Ge5Sn7 (P3m1)

Ge5Sn7 was derived from Ge5Si7 (P3m1; itself made from Si by substitution) by replacing Si by Sn.

VASP relaxed the cell in PBE, with PBE PAW potentials (Ge_d, Sn_d), a 520 eV cutoff, Gaussian smearing of 0.1 eV. That geometry also served for the hybrid HSE06 (VASP). A copy was also relaxed with the machine-learned potential MACE-MPA-0.

Computing times, on virtual CPUs of a shared server
Method | k-points | One run
PBE (VASP) | 7×7×1 | 4.4 min on 2 CPUs
r2SCAN+rVV10 (VASP) | 7×7×1 | 18 min on 4 CPUs
HSE06 (VASP) | 4×4×1 | 8.6 min on 2 CPUs
MACE-MPA-0 | n/a | under 1 s on 1 CPU
One run is the wall time to compute the 12-atom cell from scratch, at fixed geometry with those k-points, plus any analysis of its bands, orbitals and charges, which differs between methods.

A review of the runs doubts the band gap from HSE06 (VASP), as the k-points may have missed a band edge, or a crossing of bands.

Trigonal, P3m1 (No. 156), with a = 4.451 Å, c = 21.882 Å
Sn 1c (2/3, 1/3, 0.9216), 1a (0, 0, 0.7592), 1c (2/3, 1/3, 0.5451), 1b (1/3, 2/3, 0.5972), 1a (0, 0, 0.3632), 1c (2/3, 1/3, 0.4150), 1a (0, 0, 0.2318)
Ge 1a (0, 0, 0.8822), 1b (1/3, 2/3, 0.7196), 1b (1/3, 2/3, 0.1923), 1c (2/3, 1/3, 0.0452), 1b (1/3, 2/3, 0.0777)

Method | Band gap (eV) | Formation energy (eV/atom) | Volume per atom (Å³) | Bulk modulus (GPa)
PBE | 0.00 | 0.059 | 31.28 | n/a
HSE06 | 0.38 | n/a | n/a | n/a
MACE-MPA-0 | n/a | 0.055 | 30.17 | 44

It has no band gap in PBE.

At 0 K, MACE-MPA-0 finds no imaginary vibration in a supercell of 48 atoms. In PBE it is unstable against its elements.